Relaxed structures: FeB

One point defect at a time was put into FeB: Fe vacancy; B interstitial. The perfect cell has 32 atoms. Its lattice was held, and the atoms relaxed.

A neutral Fe vacancy in FeB (Pnma), 32-atom cell, spin-polarized, relaxed in PBE:
31
Lattice="-5.4085 0 -3.9909 5.4085 0 -3.9909 0 -5.8912 -3.9909" pbc="T T T"
B -2.496 -5.155 -9.498
Fe -0.946 -3.683 -9.5
Fe 1.731 -3.764 -8.504
B 0.229 -2.214 -8.468
B 0.16 -5.155 -8.442
Fe -1.751 -5.155 -7.467
Fe 3.72 -5.155 -7.512
B -0.186 -3.672 -7.525
Fe -1.745 -2.2 -7.502
B -0.142 -0.732 -7.467
Fe 0.939 -5.155 -6.452
B -2.938 -3.697 -6.474
B 2.521 -3.7 -6.467
Fe 0.977 -2.221 -6.478
B 2.47 -0.721 -6.474
B -2.565 -5.155 -5.555
Fe -0.964 -3.653 -5.499
B -2.545 -2.206 -5.509
B 2.863 -2.213 -5.509
Fe -0.946 -0.735 -5.509
Fe 1.724 -3.745 -4.454
B 0.229 -2.205 -4.477
Fe -3.684 -0.673 -4.454
Fe 1.731 -0.654 -4.513
B 0.191 -5.155 -4.403
B -0.142 -3.687 -3.476
Fe -1.745 -2.219 -3.511
B -0.186 -0.746 -3.534
Fe 0.977 -2.198 -2.487
B 2.521 -0.719 -2.476
Fe -0.964 -0.766 -1.508

A neutral B interstitial in FeB (Pnma), 32-atom cell, spin-polarized, relaxed in PBE:
33
Lattice="-5.4085 0 -3.9909 5.4085 0 -3.9909 0 -5.8912 -3.9909" pbc="T T T"
Fe 0.991 -5.373 -10.499
B 0.659 -3.682 -9.855
B -2.55 -5.159 -9.471
Fe -1.165 -3.682 -9.45
B 0.192 -5.121 -8.5
B 0.192 -2.243 -8.5
Fe 1.911 -3.682 -8.431
Fe -1.74 -5.162 -7.481
Fe 3.678 -5.167 -7.482
B -0.205 -3.682 -7.496
Fe -1.74 -2.202 -7.481
B -0.197 -0.772 -7.533
Fe 0.945 -5.141 -6.481
B -2.932 -3.682 -6.473
Fe 0.945 -2.223 -6.481
B 2.553 -0.76 -6.463
B 2.459 -3.682 -6.423
B -2.471 -5.173 -5.519
Fe -0.965 -3.682 -5.478
B -2.471 -2.191 -5.52
B 2.858 -2.205 -5.48
Fe -0.967 -0.748 -5.49
B 0.194 -5.17 -4.459
B 0.194 -2.194 -4.459
Fe -3.628 -0.764 -4.489
Fe 1.78 -0.709 -4.489
Fe 1.686 -3.682 -4.443
B -0.175 -3.682 -3.457
Fe -1.73 -2.197 -3.491
B -0.197 -0.701 -3.542
Fe 0.991 -1.991 -2.517
B 2.553 -0.713 -2.472
Fe -0.967 -0.725 -1.499
